Cubic NiIr3 from first principles

NiIr3 was derived from Ir (Fm-3m) by replacing 25% of the Ir by Ni in an ordered pattern.

VASP relaxed the cell in PBEsol, with PBE PAW potentials (Ni, Ir), a 450 eV cutoff, Gaussian smearing of 0.1 eV. A copy was also relaxed with the machine-learned potential SevenNet-l3i5 and rSCAN (GPAW).

Computing times, on virtual CPUs of a shared server
Method | k-points | One run
PBEsol (VASP) | 9×9×9 | not given
rSCAN (GPAW) | 9×9×9 | 1.9 min on 6 CPUs
SevenNet-l3i5 | n/a | under 1 s on 1 CPU
One run is the wall time to compute the 4-atom cell from scratch, at fixed geometry with those k-points, plus any analysis of its bands, orbitals and charges, which differs between methods.

The plasma energy is the unscreened one, from the bands' slopes on the Fermi surface, which was sampled on a fine grid of its own, and not on the k-mesh. It is not the plasmon's energy, which is shifted by transitions between bands. Among metals that have been measured, Drude fits to optical data mostly come within 10% of such values for simple and noble metals. They are up to about 40% lower for transition metals and their compounds, and lower still for strongly correlated ones. Spin-orbit coupling can matter with Ir: in tests on metals with 5d elements, it lowered the plasma energy by 5% typically and 17% at most. Bulk NiIr3 was computed with parallel spins. At its relaxed geometry under PBEsol, the lower of two antiparallel starts ends about 45 meV per magnetic atom higher, and no other order was tried.

Property | PBEsol | SevenNet-l3i5 | rSCAN
Formation energy (eV/atom) | 0.103 | 0.022 | n/a
Spin moment per atom (μB) | 0.36 | n/a | 0.56
Volume per atom (Å³) | 13.36 | 13.63 | n/a
Drude plasma energy (mean over directions), in eV | 7.21 | n/a | n/a

It has no band gap in PBEsol, and the states at the Fermi level are mainly Ir d and Ni d.

At 0 K, PBEsol finds no imaginary vibration at the zone centre. In PBEsol it is unstable against its elements.

{"space_group": "Pm-3m (No. 221)", "abc_angstrom": [3.766, 3.766, 3.766], "angles": [90, 90, 90], "sites": [["Ni", "1a", 0, 0, 0], ["Ir", "3c", 0, 0.5, 0.5]]}